Relaxed structures: LaScAl4

In LaScAl4, one Al atom in 16 (site 1 of 3) was replaced by Si, Ga or Cd. All runs used one cell of 24 atoms, in which the atoms and the lattice relaxed.

LaScAl4 (Pmma), relaxed in r2SCAN (VASP):
{"group": "Pmma", "cell": {"a": 5.484, "b": 5.598, "c": 7.884}, "sites": [["Al", "2b", 0, 0.5, 0], ["Al", "2c", 0, 0, 0.5], ["Al", "4k", 0.25, 0.2595, 0.2638], ["La", "2e", 0.25, 0, 0.8766], ["Sc", "2f", 0.25, 0.5, 0.6176]]}

LaScAl4 (Pmma), relaxed in PBEsol (VASP):
{"group": "Pmma", "cell": {"a": 5.461, "b": 5.562, "c": 7.84}, "sites": [["Al", "2b", 0, 0.5, 0], ["Al", "2c", 0, 0, 0.5], ["Al", "4k", 0.25, 0.2587, 0.2629], ["La", "2e", 0.25, 0, 0.8771], ["Sc", "2f", 0.25, 0.5, 0.6174]]}

Si substituting for Al (site 1 of 3) in LaScAl4 (Pmma), 1 in 16, relaxed in r2SCAN (VASP):
{"group": "C2/m", "cell": {"a": 10.93, "b": 11.168, "c": 9.557, "beta": 124.66}, "sites": [["Al", "2b", 0, 0.5, 0], ["Al", "4f", 0.25, 0.25, 0.5], ["Al", "4h", 0, 0.2521, 0.5], ["Al", "4i", 0.2495, 0, 0.0001], ["Al", "8j", 0.007, 0.3708, 0.7625], ["Al", "8j", 0.0078, 0.1295, 0.7648], ["La", "4i", 0.1852, 0, 0.623], ["La", "4i", 0.1934, 0.5, 0.6277], ["Sc", "8j", 0.1834, 0.2503, 0.1165], ["Si", "2a", 0, 0, 0]]}

Si substituting for Al (site 1 of 3) in LaScAl4 (Pmma), 1 in 16, relaxed in PBEsol (VASP):
{"group": "C2/m", "cell": {"a": 10.885, "b": 11.089, "c": 9.512, "beta": 124.72}, "sites": [["Al", "2b", 0, 0.5, 0], ["Al", "4f", 0.25, 0.25, 0.5], ["Al", "4h", 0, 0.252, 0.5], ["Al", "4i", 0.2495, 0, 0.0004], ["Al", "8j", 0.0064, 0.3711, 0.7617], ["Al", "8j", 0.0071, 0.1291, 0.7641], ["La", "4i", 0.1851, 0, 0.6231], ["La", "4i", 0.1932, 0.5, 0.6277], ["Sc", "8j", 0.1831, 0.2499, 0.1161], ["Si", "2a", 0, 0, 0]]}

Ga substituting for Al (site 1 of 3) in LaScAl4 (Pmma), 1 in 16, relaxed in r2SCAN (VASP):
{"group": "C2/m", "cell": {"a": 10.96, "b": 11.187, "c": 9.588, "beta": 124.78}, "sites": [["Al", "2b", 0, 0.5, 0], ["Al", "4f", 0.25, 0.25, 0.5], ["Al", "4h", 0, 0.2506, 0.5], ["Al", "4i", 0.25, 0, 0.9997], ["Al", "8j", 0.0072, 0.3702, 0.7636], ["Al", "8j", 0.0076, 0.1295, 0.7641], ["Ga", "2a", 0, 0, 0], ["La", "4i", 0.1862, 0, 0.6226], ["La", "4i", 0.1884, 0.5, 0.6241], ["Sc", "8j", 0.1842, 0.2508, 0.1175]]}

Ga substituting for Al (site 1 of 3) in LaScAl4 (Pmma), 1 in 16, relaxed in PBEsol (VASP):
{"group": "C2/m", "cell": {"a": 10.909, "b": 11.11, "c": 9.535, "beta": 124.8}, "sites": [["Al", "2b", 0, 0.5, 0], ["Al", "4f", 0.25, 0.25, 0.5], ["Al", "4h", 0, 0.2506, 0.5], ["Al", "4i", 0.2498, 0, 0.9999], ["Al", "8j", 0.0068, 0.3706, 0.7627], ["Al", "8j", 0.007, 0.1291, 0.7635], ["Ga", "2a", 0, 0, 0], ["La", "4i", 0.1861, 0, 0.6225], ["La", "4i", 0.1884, 0.5, 0.624], ["Sc", "8j", 0.184, 0.2506, 0.1172]]}

Cd substituting for Al (site 1 of 3) in LaScAl4 (Pmma), 1 in 16, relaxed in r2SCAN (VASP):
{"group": "C2/m", "cell": {"a": 11.048, "b": 11.231, "c": 9.63, "beta": 124.96}, "sites": [["Al", "2a", 0, 0, 0], ["Al", "4f", 0.25, 0.25, 0.5], ["Al", "4h", 0, 0.2499, 0.5], ["Al", "4i", 0.2451, 0, 0.9973], ["Al", "8j", 0.2428, 0.1299, 0.2364], ["Al", "8j", 0.2477, 0.3698, 0.2385], ["Cd", "2b", 0, 0.5, 0], ["La", "4i", 0.0624, 0.5, 0.3795], ["La", "4i", 0.0674, 0, 0.3797], ["Sc", "8j", 0.067, 0.2463, 0.8813]]}

Cd substituting for Al (site 1 of 3) in LaScAl4 (Pmma), 1 in 16, relaxed in PBEsol (VASP):
{"group": "C2/m", "cell": {"a": 10.984, "b": 11.152, "c": 9.573, "beta": 124.94}, "sites": [["Al", "2a", 0, 0, 0], ["Al", "4f", 0.25, 0.25, 0.5], ["Al", "4h", 0, 0.2497, 0.5], ["Al", "4i", 0.2459, 0, 0.9977], ["Al", "8j", 0.2432, 0.1296, 0.2371], ["Al", "8j", 0.2472, 0.3705, 0.239], ["Cd", "2b", 0, 0.5, 0], ["La", "4i", 0.0626, 0.5, 0.3801], ["La", "4i", 0.0669, 0, 0.3797], ["Sc", "8j", 0.0672, 0.2467, 0.8815]]}
